Relaxed structures: TaNbAsP

In TaNbAsP, one Nb atom in 12 (next to 2 As and 4 P) was replaced by Ti, Mo or Hf. All runs used one cell of 48 atoms, in which the atoms and the lattice relaxed.

TaNbAsP (P1), relaxed in PBEsol:
48
Lattice="0.0006 6.7531 -0.0004 6.7413 3.3771 0.0045 -1.697 1.6891 -17.1696" pbc="T T T"
As -0.009 5.066 -15.284
As 3.362 5.066 -15.282
As -0.008 8.442 -15.285
As 3.362 8.442 -15.282
Nb 1.677 3.378 -14.299
Nb 1.677 6.754 -14.299
Nb 5.048 6.754 -14.296
Nb 5.048 10.131 -14.297
As -0.008 3.377 -12.333
As -0.007 6.754 -12.333
As 3.363 6.754 -12.331
As 3.363 10.131 -12.331
Nb 1.677 5.066 -11.326
Nb 5.048 5.066 -11.324
Nb 1.677 8.442 -11.327
Nb 5.048 8.443 -11.324
P 1.68 3.377 -9.465
P 1.68 6.753 -9.466
P 5.051 6.754 -9.463
P 5.051 10.13 -9.463
Ta -0.005 1.688 -8.566
Ta -0.005 5.065 -8.566
Ta 3.365 5.065 -8.563
Ta 3.366 8.441 -8.564
P 1.68 5.066 -6.688
P 5.051 5.066 -6.685
P 1.68 8.442 -6.688
P 5.051 8.442 -6.686
Ta -0.005 3.376 -5.804
Ta 3.365 3.376 -5.801
Ta -0.005 6.753 -5.804
Ta 3.366 6.753 -5.802
As -0.002 1.688 -3.836
As -0.001 5.064 -3.836
As 3.369 5.065 -3.833
As 3.369 8.441 -3.834
Ta 1.683 3.377 -2.839
Ta 5.054 3.377 -2.836
Ta 1.684 6.753 -2.839
Ta 5.054 6.754 -2.837
P -0.001 3.378 -0.979
P 3.369 3.378 -0.977
P -0.001 6.754 -0.979
P 3.37 6.755 -0.977
Nb 1.683 1.689 -0.093
Nb 1.683 5.065 -0.093
Nb 5.054 5.066 -0.091
Nb 5.054 8.442 -0.091

Ti substituting for Nb (next to 2 As and 4 P) in TaNbAsP (P1), 1 in 12, relaxed in PBEsol:
48
Lattice="0.0003 6.742 -0.003 6.7399 3.3713 0.001 -1.6913 1.6932 -17.1747" pbc="T T T"
As -0.004 5.064 -15.29
As 3.366 5.079 -15.324
As -0.004 8.434 -15.292
As 3.365 8.419 -15.325
Nb 1.69 3.379 -14.311
Nb 1.676 6.75 -14.302
Nb 5.055 6.75 -14.302
Nb 5.041 10.121 -14.313
As -0.003 3.375 -12.341
As -0.008 6.746 -12.342
As 3.365 6.746 -12.339
As 3.365 10.117 -12.341
Nb 1.678 5.062 -11.333
Nb 5.049 5.062 -11.331
Nb 1.678 8.432 -11.334
Nb 5.049 8.432 -11.333
P 1.682 3.376 -9.471
P 1.681 6.747 -9.472
P 5.052 6.747 -9.47
P 5.051 10.118 -9.472
Ta -0.003 1.691 -8.566
Ta -0.003 5.062 -8.568
Ta 3.367 5.063 -8.566
Ta 3.367 8.433 -8.568
P 1.683 5.058 -6.691
P 5.053 5.058 -6.689
P 1.683 8.43 -6.692
P 5.053 8.43 -6.691
Ta -0.004 3.373 -5.804
Ta 3.366 3.372 -5.803
Ta -0.004 6.743 -5.806
Ta 3.366 6.744 -5.805
As 0 1.687 -3.835
As 0 5.057 -3.836
As 3.372 5.058 -3.835
As 3.372 8.429 -3.836
Ta 1.685 3.373 -2.836
Ta 5.055 3.375 -2.835
Ta 1.685 6.745 -2.837
Ta 5.055 6.744 -2.837
P -0.003 3.356 -0.972
P 3.374 3.388 -0.971
P 3.373 6.727 -0.972
P -0.002 6.758 -0.974
Nb 1.689 1.686 -0.094
Nb 1.679 5.055 -0.096
Ti 5.054 5.057 -0.103
Nb 5.054 8.427 -0.094

Mo substituting for Nb (next to 2 As and 4 P) in TaNbAsP (P1), 1 in 12, relaxed in PBEsol:
48
Lattice="0.0005 6.7244 0.0007 6.7361 3.3626 0.0015 -1.6869 1.6792 -17.2027" pbc="T T T"
As -0.003 5.042 -15.302
As 3.365 5.06 -15.327
As -0.004 8.404 -15.303
As 3.363 8.386 -15.326
Nb 1.689 3.362 -14.338
Nb 1.688 6.724 -14.329
Nb 5.041 6.724 -14.329
Nb 5.04 10.085 -14.34
As 0 3.361 -12.372
As -0.005 6.724 -12.371
As 3.366 6.724 -12.363
As 3.366 10.086 -12.368
Nb 1.68 5.044 -11.362
Nb 5.049 5.043 -11.36
Nb 1.681 8.403 -11.36
Nb 5.051 8.405 -11.361
P 1.683 3.362 -9.49
P 1.685 6.723 -9.488
P 5.053 6.724 -9.489
P 5.053 10.086 -9.488
Ta -0.001 1.68 -8.579
Ta 0 5.042 -8.578
Ta 3.368 5.042 -8.578
Ta 3.367 8.404 -8.578
P 1.684 5.043 -6.705
P 5.052 5.043 -6.704
P 1.685 8.405 -6.705
P 5.053 8.405 -6.704
Ta 0.001 3.361 -5.812
Ta 3.37 3.36 -5.811
Ta 0.001 6.723 -5.812
Ta 3.37 6.723 -5.811
As 0.004 1.68 -3.843
As -0.003 5.042 -3.837
As 3.362 5.043 -3.842
As 3.37 8.405 -3.835
Ta 1.682 3.362 -2.827
Ta 5.051 3.367 -2.827
Ta 1.683 6.725 -2.825
Ta 5.051 6.72 -2.827
P -0.014 3.341 -0.973
P 3.382 3.385 -0.973
P -0.012 6.747 -0.973
P 3.38 6.703 -0.972
Nb 1.704 1.683 -0.078
Nb 1.664 5.041 -0.076
Mo 5.053 5.044 -0.095
Nb 5.052 8.405 -0.098

Hf substituting for Nb (next to 2 As and 4 P) in TaNbAsP (P1), 1 in 12, relaxed in PBEsol:
48
Lattice="0 6.7549 -0.0033 6.7474 3.3775 0.001 -1.6936 1.6971 -17.2295" pbc="T T T"
As -0.005 5.074 -15.339
As 3.369 5.055 -15.314
As -0.005 8.451 -15.341
As 3.369 8.47 -15.315
Nb 1.675 3.386 -14.325
Nb 1.673 6.764 -14.331
Nb 5.065 6.763 -14.331
Nb 5.063 10.141 -14.327
As -0.009 3.382 -12.361
As -0.003 6.759 -12.362
As 3.368 6.76 -12.366
As 3.368 10.137 -12.362
Nb 1.681 5.071 -11.355
Nb 5.053 5.071 -11.354
Nb 1.681 8.449 -11.357
Nb 5.054 8.449 -11.355
P 1.683 3.382 -9.495
P 1.683 6.76 -9.497
P 5.056 6.76 -9.495
P 5.056 10.137 -9.497
Ta -0.004 1.695 -8.593
Ta -0.004 5.072 -8.594
Ta 3.37 5.073 -8.593
Ta 3.37 8.449 -8.594
P 1.683 5.068 -6.719
P 5.058 5.068 -6.717
P 1.684 8.446 -6.72
P 5.057 8.446 -6.718
Ta -0.004 3.378 -5.834
Ta 3.369 3.38 -5.833
Ta -0.004 6.757 -5.836
Ta 3.368 6.755 -5.835
As -0.005 1.69 -3.86
As 0.001 5.067 -3.871
As 3.381 5.067 -3.861
As 3.375 8.445 -3.871
Ta 1.687 3.38 -2.874
Ta 5.061 3.373 -2.868
Ta 1.688 6.758 -2.874
Ta 5.061 6.765 -2.87
P 0.02 3.405 -1.005
P 3.355 3.351 -1.004
P 0.02 6.728 -1.008
P 3.355 6.782 -1.006
Nb 1.668 1.689 -0.105
Nb 1.705 5.065 -0.106
Hf 5.06 5.066 -0.092
Nb 5.059 8.443 -0.088
